Relaxed structures: CaMgAu2

Films of CaMgAu2 were cut with (10-10) or (11-20) faces. Each has the bulk's composition, and bare surfaces. Indices refer to the conventional cell of the ordered crystal (R-3m). The in-plane lattice was held at the bulk's, and all atoms relaxed.

The (10-10) surface of CaMgAu2 (R-3m), 9.4 Å film, relaxed in r2SCAN:
28
Lattice="14.1084 0 0 0 4.6559 0 0 0 21.066" pbc="T T F"
Mg 1.36 2.328 6.592
Au 6.396 2.328 6.653
Ca 9.553 2.328 6.739
Au 12.782 2.328 6.822
Au 7.822 0 7.679
Ca 4.617 0 7.762
Au 1.304 0 7.98
Mg 12.242 0 7.967
Au 2.918 2.328 8.894
Mg 7.23 2.328 9.135
Au 11.11 2.328 9.243
Ca 0.017 2.328 9.661
Au 6.392 0 10.356
Mg 2.351 0 10.533
Ca 9.406 0 10.533
Au 12.419 0 10.71
Ca 4.686 2.328 11.405
Au 7.701 2.328 11.823
Mg 11.582 2.328 11.931
Au 1.785 2.328 12.172
Au 3.399 0 13.086
Mg 6.569 0 13.099
Ca 0.086 0 13.304
Au 10.989 0 13.387
Au 6.029 2.328 14.244
Ca 9.258 2.328 14.326
Au 12.416 2.328 14.413
Mg 3.343 2.328 14.474

The (10-10) surface of CaMgAu2 (R-3m), 9.4 Å film, relaxed in PBEsol:
28
Lattice="13.5654 0 0 0 4.6569 0 0 0 21.066" pbc="T T F"
Mg 1.45 2.328 6.577
Ca 9.19 2.328 6.635
Au 6.144 2.328 6.677
Au 12.341 2.328 6.869
Ca 4.433 0 7.736
Au 7.543 0 7.67
Au 1.177 0 7.96
Mg 11.683 0 7.97
Au 2.854 2.328 8.917
Mg 7.031 2.328 9.147
Au 10.571 2.328 9.221
Ca 13.557 2.328 9.627
Au 6.112 0 10.342
Mg 2.261 0 10.533
Ca 9.044 0 10.533
Au 11.975 0 10.724
Ca 4.53 2.328 11.439
Au 7.516 2.328 11.845
Mg 11.056 2.328 11.919
Au 1.668 2.328 12.149
Au 3.345 0 13.106
Mg 6.404 0 13.096
Ca 0.089 0 13.33
Au 10.544 0 13.396
Au 5.746 2.328 14.197
Ca 8.898 2.328 14.431
Au 11.943 2.328 14.389
Mg 3.071 2.328 14.489
